Relaxed structures: GaAl4P5

Films of GaAl4P5 with (100) faces were cut to different thicknesses. Each has the bulk's composition, and bare surfaces. Indices refer to the conventional cell of the ordered crystal (I-4). On the cubic axes of the simpler crystal in which Al and Ga aren't told apart, (100) is of the type {310}. The in-plane lattice was held at the bulk's, and all atoms relaxed.

The (100) surface of GaAl4P5 (I-4), 4.4 Å film, relaxed in PBE (VASP):
10
Lattice="5.5059 0 0 0 8.7055 0 0 0 16.4904" pbc="T T F"
P 1.747 3.072 6.507
P 4.077 6.096 7.054
Al 0.035 2.196 7.738
Al 2.623 1.533 8.012
P 0.828 0 8.245
Ga 2.857 4.353 8.245
Al 2.623 7.172 8.479
Al 0.035 6.509 8.752
P 4.077 2.61 9.436
P 1.747 5.634 9.984

The (100) surface of GaAl4P5 (I-4), 8.7 Å film, relaxed in PBE (VASP):
20
Lattice="5.5059 0 0 0 8.7055 0 0 0 20.8432" pbc="T T F"
P 1.572 3.656 6.461
P 4.152 6.016 7.162
Ga 3.572 3.817 7.611
Al 1.82 5.906 7.59
Al 0.674 1.936 7.768
P 1.26 8.414 8.215
P 4.305 2.291 9.191
Al 5.049 6.956 9.165
P 1.132 5.325 9.83
Al 2.617 0.677 9.982
Al 5.37 3.676 10.861
P 3.885 7.733 11.013
P 1.553 2.062 11.652
Al 2.296 6.102 11.678
P 4.013 4.644 12.628
Al 3.427 2.417 13.075
Ga 0.819 0.536 13.232
Al 4.572 7.152 13.253
P 1.399 7.042 13.682
P 4.325 0.697 14.383

The (100) surface of GaAl4P5 (I-4), 13.1 Å film, relaxed in PBE (VASP):
30
Lattice="5.5059 0 0 0 8.7055 0 0 0 25.196" pbc="T T F"
P 1.556 3.684 6.495
P 4.199 6.022 7.208
Ga 3.633 3.801 7.498
Al 0.698 1.893 7.749
Al 1.9 5.851 7.737
P 1.335 8.38 8.157
P 4.3 2.29 9.097
Al 5.166 6.962 9.188
Al 2.632 0.693 9.92
P 1.222 5.344 10.01
Al 5.427 3.522 10.816
P 3.98 7.827 10.983
P 1.311 1.76 11.625
Al 2.615 6.094 11.782
Ga 5.492 0 12.598
P 4.031 4.353 12.598
Al 2.615 2.611 13.414
P 1.311 6.946 13.571
P 3.98 0.878 14.213
Al 5.427 5.184 14.38
P 1.222 3.362 15.186
Al 2.632 8.012 15.276
Al 5.166 1.743 16.008
P 4.3 6.416 16.099
P 1.335 0.325 17.039
Al 0.698 6.813 17.447
Al 1.9 2.855 17.459
Ga 3.633 4.905 17.698
P 4.199 2.684 17.988
P 1.556 5.022 18.7

The (100) surface of GaAl4P5 (I-4), 17.4 Å film, relaxed in PBE (VASP):
40
Lattice="5.5059 0 0 0 8.7055 0 0 0 29.5487" pbc="T T F"
P 1.597 3.68 6.487
P 4.223 6.028 7.225
Ga 3.657 3.809 7.527
Al 0.719 1.893 7.732
Al 1.912 5.859 7.716
P 1.349 8.385 8.165
P 4.331 2.275 9.1
Al 5.183 6.975 9.206
Al 2.641 0.693 9.933
P 1.243 5.345 9.984
Al 5.479 3.511 10.799
P 3.988 7.839 11.004
P 1.349 1.76 11.668
Al 2.62 6.086 11.762
P 4.061 4.337 12.544
Ga 5.466 0.043 12.633
Al 2.716 2.59 13.438
P 1.29 6.975 13.512
Al 5.421 5.212 14.311
P 4.073 0.884 14.387
P 1.32 3.469 15.162
Al 2.668 7.846 15.238
P 4.043 6.083 16.036
Al 5.469 1.762 16.111
Ga 2.713 4.31 16.916
P 1.308 0.016 17.005
Al 5.373 6.973 17.787
P 4.102 2.593 17.881
P 1.235 5.22 18.545
Al 2.726 0.842 18.75
Al 5.394 3.659 19.615
P 3.996 7.714 19.565
Al 2.43 6.083 20.343
P 1.578 2.078 20.449
P 4.102 4.673 21.384
Al 3.472 2.46 21.817
Al 4.665 7.2 21.833
Ga 0.904 0.544 22.022
P 1.47 7.03 22.324
P 4.35 0.673 23.061
